Trigonal Ge3SSe2 from first principles

The starting structure is that of GeSe (Fm-3m), with 1/3 of the Se replaced by S in one ordered arrangement.

Method
Structure relaxed by PBE in the program GPAW. Also run on that structure: the hybrid B3LYP (PySCF) and SCAN (VASP). Relaxed separately: the machine-learned potential PET-MAD-S 1.6.

Computing times, on virtual CPUs of a shared server
Method | k-points | One run
PBE (GPAW) | 10×10×4 | 2.7 min on 2 CPUs
SCAN (VASP) | 10×10×4 | not given
B3LYP (PySCF) | 6×6×2 | not given
PET-MAD-S 1.6 | n/a | under 1 s on 1 CPU
One run is the wall time to compute the 6-atom cell from scratch, at fixed geometry with those k-points, plus any analysis of its bands, orbitals and charges, which differs between methods.

A machine-learned potential finds that this structure, once disturbed, distorts and gains at least 25 meV per atom. The formation energy's elemental references include the S8 molecule.

Properties
Property | Method and value
Band gap (eV) | B3LYP gives 0.81, SCAN gives 0.00
Formation energy (eV/atom) | PBE gives −0.218, PET-MAD-S 1.6 gives −0.146
Volume per atom (Å³) | PBE gives 21.71, PET-MAD-S 1.6 gives 21.58
Bulk modulus (GPa) | PET-MAD-S 1.6 gives 57
Shear modulus (GPa) | PET-MAD-S 1.6 gives 36
Debye temperature from elasticity (K) | PET-MAD-S 1.6 gives 312
Highest TO phonon at Γ (cm⁻¹) | PET-MAD-S 1.6 gives 211

Local-orbital LDA in the program CP2K disagrees on the shear modulus, giving 55 GPa. G0W0@PBE in the program VASP has no result, as it needs a gap in the underlying bands, and they have none.

Stability
The polar vibrations of monochalcogenides of Ge, Sn or Pb are sensitive to the pseudopotential, the basis and, with a narrow gap or none, the k-mesh. Under one functional, two programs can differ on them by tens of cm⁻¹, and even on whether the cell is stable, so a difference between methods needn't come from the functional. At 0 K, local-orbital LDA in the program CP2K finds it unstable, with imaginary vibration at the zone centre (down to 96i cm⁻¹).

Structure
The crystal is trigonal (P-3m1). Its primitive cell in extended XYZ format, in Å:
6
Lattice="3.9456 0 0 -1.9728 3.417 0 0 0 9.6602" pbc="T T T"
S 0 0 4.83
Ge 0 0 0
Ge 1.973 1.139 6.349
Ge 0 2.278 3.311
Se 0 2.278 8.005
Se 1.973 1.139 1.656